Relaxed structures: Co2MnGa

In Co2MnGa, every Mn atom was replaced by Al, Cr or Fe. Each began in the structure of Co2MnGa, and the atoms and the lattice relaxed within its symmetry.

Co2CrGa (Fm-3m), spin-polarized, relaxed in LDA (GPAW):
{"group": "Fm-3m", "cell": {"a": 5.601}, "sites": [["Co", "8c", 0.25, 0.25, 0.25], ["Cr", "4b", 0, 0, 0.5], ["Ga", "4a", 0, 0, 0]]}

Co2FeGa (Fm-3m), spin-polarized, relaxed in LDA (GPAW):
{"group": "Fm-3m", "cell": {"a": 5.589}, "sites": [["Co", "8c", 0.25, 0.25, 0.25], ["Fe", "4b", 0, 0, 0.5], ["Ga", "4a", 0, 0, 0]]}

Co2AlGa (Fm-3m), held on the lattice of Co2MnGa, spin-polarized, relaxed in PBEsol (our DFT code):
{"group": "Fm-3m", "cell": {"a": 5.633}, "sites": [["Al", "4b", 0, 0, 0.5], ["Co", "8c", 0.25, 0.25, 0.25], ["Ga", "4a", 0, 0, 0]]}

Co2AlGa (Fm-3m), held on the lattice of Co2MnGa, spin-polarized, relaxed in LDA (GPAW):
{"group": "Fm-3m", "cell": {"a": 5.59}, "sites": [["Al", "4b", 0, 0, 0.5], ["Co", "8c", 0.25, 0.25, 0.25], ["Ga", "4a", 0, 0, 0]]}

Co2AlGa (Fm-3m), held on the lattice of Co2MnGa, spin-polarized, relaxed in r2SCAN (our DFT code):
{"group": "Fm-3m", "cell": {"a": 5.678}, "sites": [["Al", "4b", 0, 0, 0.5], ["Co", "8c", 0.25, 0.25, 0.25], ["Ga", "4a", 0, 0, 0]]}
